Relaxed structures: Al6N5P

In Al6N5P, every Al atom was replaced by Ga or In. Each began in the structure of Al6N5P, and the atoms and the lattice relaxed within its symmetry.

Al6N5P (P31m), relaxed in r2SCAN+rVV10 (our DFT code):
{"group": "P31m", "cell": {"a": 5.594, "c": 5.158}, "sites": [["Al", "1a", 0, 0, 0.0779], ["Al", "2b", "1/3", "2/3", 0.989], ["Al", "3c", 0, 0.6148, 0.4845], ["N", "2b", "1/3", "2/3", 0.6179], ["N", "3c", 0, 0.6473, 0.1182], ["P", "1a", 0, 0, 0.6201]]}

Ga6N5P (P31m), relaxed in r2SCAN (our DFT code):
{"group": "P31m", "cell": {"a": 5.705, "c": 5.368}, "sites": [["Ga", "1a", 0, 0, 0.0512], ["Ga", "2b", "1/3", "2/3", 0.9895], ["Ga", "3c", 0, 0.6246, 0.4863], ["N", "2b", "1/3", "2/3", 0.6211], ["N", "3c", 0, 0.6519, 0.1215], ["P", "1a", 0, 0, 0.6243]]}

Ga6N5P (P31m), relaxed in r2SCAN+rVV10 (our DFT code):
{"group": "P31m", "cell": {"a": 5.691, "c": 5.357}, "sites": [["Ga", "1a", 0, 0, 0.0517], ["Ga", "2b", "1/3", "2/3", 0.9893], ["Ga", "3c", 0, 0.6244, 0.4862], ["N", "2b", "1/3", "2/3", 0.6212], ["N", "3c", 0, 0.6518, 0.1214], ["P", "1a", 0, 0, 0.6245]]}

In6N5P (P31m), relaxed in r2SCAN (our DFT code):
{"group": "P31m", "cell": {"a": 6.314, "c": 5.899}, "sites": [["In", "1a", 0, 0, 0.052], ["In", "2b", "1/3", "2/3", 0.9905], ["In", "3c", 0, 0.6263, 0.4874], ["N", "2b", "1/3", "2/3", 0.6214], ["N", "3c", 0, 0.654, 0.1196], ["P", "1a", 0, 0, 0.623]]}

In6N5P (P31m), relaxed in r2SCAN+rVV10 (our DFT code):
{"group": "P31m", "cell": {"a": 6.294, "c": 5.883}, "sites": [["In", "1a", 0, 0, 0.0526], ["In", "2b", "1/3", "2/3", 0.9903], ["In", "3c", 0, 0.626, 0.4873], ["N", "2b", "1/3", "2/3", 0.6216], ["N", "3c", 0, 0.654, 0.1195], ["P", "1a", 0, 0, 0.6233]]}

Ga6N5P (P31m), held on the lattice of Al6N5P, relaxed in r2SCAN (our DFT code):
{"group": "P31m", "cell": {"a": 5.601, "c": 5.164}, "sites": [["Ga", "1a", 0, 0, 0.0569], ["Ga", "2b", "1/3", "2/3", 0.9907], ["Ga", "3c", 0, 0.624, 0.4876], ["N", "2b", "1/3", "2/3", 0.6203], ["N", "3c", 0, 0.6517, 0.1184], ["P", "1a", 0, 0, 0.6231]]}

Ga6N5P (P31m), held on the lattice of Al6N5P, relaxed in PBEsol (VASP):
{"group": "P31m", "cell": {"a": 5.605, "c": 5.17}, "sites": [["Ga", "1a", 0, 0, 0.058], ["Ga", "2b", "1/3", "2/3", 0.9904], ["Ga", "3c", 0, 0.6237, 0.4874], ["N", "2b", "1/3", "2/3", 0.6204], ["N", "3c", 0, 0.6517, 0.1182], ["P", "1a", 0, 0, 0.6235]]}

Ga6N5P (P31m), held on the lattice of Al6N5P, relaxed in r2SCAN+rVV10 (our DFT code):
{"group": "P31m", "cell": {"a": 5.594, "c": 5.158}, "sites": [["Ga", "1a", 0, 0, 0.0573], ["Ga", "2b", "1/3", "2/3", 0.9906], ["Ga", "3c", 0, 0.6239, 0.4875], ["N", "2b", "1/3", "2/3", 0.6204], ["N", "3c", 0, 0.6516, 0.1183], ["P", "1a", 0, 0, 0.6233]]}
